Relaxed structures: AgCu

Biaxial strain was applied to AgCu in the (11-20) plane. Positive strain is tensile. The atoms and the rest of the lattice relaxed, so that the only stress is the imposed one.

AgCu (P3m1), relaxed in r2SCAN (VASP):
{"group": "P3m1", "cell": {"a": 2.769, "c": 8.801}, "sites": [["Ag", "1a", 0, 0, 0.5162], ["Ag", "1b", "1/3", "2/3", 0.2336], ["Cu", "1a", 0, 0, 0.9835], ["Cu", "1c", "2/3", "1/3", 0.7666]]}

AgCu (P3m1), relaxed in LDA (SIESTA):
{"group": "P3m1", "cell": {"a": 2.705, "c": 8.6}, "sites": [["Ag", "1a", 0, 0, 0.5149], ["Ag", "1b", "1/3", "2/3", 0.235], ["Cu", "1a", 0, 0, 0.9846], ["Cu", "1c", "2/3", "1/3", 0.7655]]}

AgCu (P3m1), -0.75% biaxial strain in the (11-20) plane, relaxed in r2SCAN (VASP):
{"group": "Cm", "cell": {"a": 4.76, "b": 2.793, "c": 8.737, "beta": 90.0}, "sites": [["Ag", "2a", 0.0003, 0, 0.516], ["Ag", "2a", 0.3376, 0, 0.2339], ["Cu", "2a", 0.1621, 0.5, 0.7664], ["Cu", "2a", 0.5, 0.5, 0.9837]]}

AgCu (P3m1), -0.75% biaxial strain in the (11-20) plane, relaxed in PBEsol (GPAW):
{"group": "Cm", "cell": {"a": 4.719, "b": 2.77, "c": 8.681, "beta": 90.0}, "sites": [["Ag", "2a", 0.0004, 0, 0.5146], ["Ag", "2a", 0.3378, 0, 0.2353], ["Cu", "2a", 0.1618, 0.5, 0.765], ["Cu", "2a", 0.4999, 0.5, 0.9851]]}

AgCu (P3m1), -0.75% biaxial strain in the (11-20) plane, relaxed in LDA (SIESTA):
{"group": "Cm", "cell": {"a": 4.649, "b": 2.733, "c": 8.538, "beta": 90.0}, "sites": [["Ag", "2a", 0.001, 0, 0.5148], ["Ag", "2a", 0.34, 0, 0.235], ["Cu", "2a", 0.1593, 0.5, 0.7654], ["Cu", "2a", 0.4997, 0.5, 0.9848]]}

AgCu (P3m1), -1.5% biaxial strain in the (11-20) plane, relaxed in r2SCAN (VASP):
{"group": "Cm", "cell": {"a": 4.724, "b": 2.817, "c": 8.671, "beta": 90.0}, "sites": [["Ag", "2a", 0.0004, 0, 0.5158], ["Ag", "2a", 0.3422, 0, 0.234], ["Cu", "2a", 0, 0, 0.9839], ["Cu", "2a", 0.1573, 0.5, 0.7662]]}

AgCu (P3m1), -1.5% biaxial strain in the (11-20) plane, relaxed in PBEsol (GPAW):
{"group": "Cm", "cell": {"a": 4.683, "b": 2.796, "c": 8.615, "beta": 90.0}, "sites": [["Ag", "2a", 0.0007, 0, 0.5145], ["Ag", "2a", 0.3427, 0, 0.2354], ["Cu", "2a", 0.1567, 0.5, 0.7649], ["Cu", "2a", 0.4999, 0.5, 0.9852]]}

AgCu (P3m1), -1.5% biaxial strain in the (11-20) plane, relaxed in LDA (SIESTA):
{"group": "Cm", "cell": {"a": 4.614, "b": 2.764, "c": 8.474, "beta": 90.0}, "sites": [["Ag", "2a", 0.0006, 0, 0.5148], ["Ag", "2a", 0.3478, 0, 0.2351], ["Cu", "2a", 0.1521, 0.5, 0.7654], ["Cu", "2a", 0.4995, 0.5, 0.9847]]}

AgCu (P3m1), -2.25% biaxial strain in the (11-20) plane, relaxed in r2SCAN (VASP):
{"group": "Cm", "cell": {"a": 4.688, "b": 2.849, "c": 8.605, "beta": 90.0}, "sites": [["Ag", "2a", 0.0007, 0, 0.5157], ["Ag", "2a", 0.349, 0, 0.2341], ["Cu", "2a", 0.1503, 0.5, 0.7662], ["Cu", "2a", 0.4999, 0.5, 0.984]]}

AgCu (P3m1), -2.25% biaxial strain in the (11-20) plane, relaxed in PBEsol (GPAW):
{"group": "Cm", "cell": {"a": 4.647, "b": 2.826, "c": 8.55, "beta": 90.0}, "sites": [["Ag", "2a", 0.0008, 0, 0.5145], ["Ag", "2a", 0.349, 0, 0.2354], ["Cu", "2a", 0.1504, 0.5, 0.7649], ["Cu", "2a", 0.4998, 0.5, 0.9853]]}

AgCu (P3m1), -2.25% biaxial strain in the (11-20) plane, relaxed in LDA (SIESTA):
{"group": "Cm", "cell": {"a": 4.579, "b": 2.801, "c": 8.409, "beta": 90.0}, "sites": [["Ag", "2a", 0.3583, 0, 0.2351], ["Ag", "2a", 0.4998, 0.5, 0.5148], ["Cu", "2a", 0.1429, 0.5, 0.7654], ["Cu", "2a", 0.499, 0.5, 0.9846]]}

AgCu (P3m1), -2.25% biaxial strain in the (11-20) plane, other dimensions held, relaxed in r2SCAN (VASP):
{"group": "Cm", "cell": {"a": 4.688, "b": 2.769, "c": 8.605, "beta": 90.0}, "sites": [["Ag", "2a", 0.0004, 0, 0.5155], ["Ag", "2a", 0.3396, 0, 0.2344], ["Cu", "2a", 0.16, 0.5, 0.7659], ["Cu", "2a", 0.5, 0.5, 0.9842]]}

AgCu (P3m1), -2.25% biaxial strain in the (11-20) plane, other dimensions held, relaxed in PBEsol (GPAW):
{"group": "Cm", "cell": {"a": 4.647, "b": 2.745, "c": 8.55, "beta": 90.0}, "sites": [["Ag", "2a", 0.0006, 0, 0.5143], ["Ag", "2a", 0.3397, 0, 0.2356], ["Cu", "2a", 0.1598, 0.5, 0.7646], ["Cu", "2a", 0.4999, 0.5, 0.9855]]}

AgCu (P3m1), -2.25% biaxial strain in the (11-20) plane, other dimensions held, relaxed in LDA (SIESTA):
{"group": "Cm", "cell": {"a": 4.579, "b": 2.704, "c": 8.409, "beta": 90.0}, "sites": [["Ag", "2a", 0.0008, 0, 0.5145], ["Ag", "2a", 0.3415, 0, 0.2353], ["Cu", "2a", 0.1578, 0.5, 0.7651], ["Cu", "2a", 0.4999, 0.5, 0.985]]}
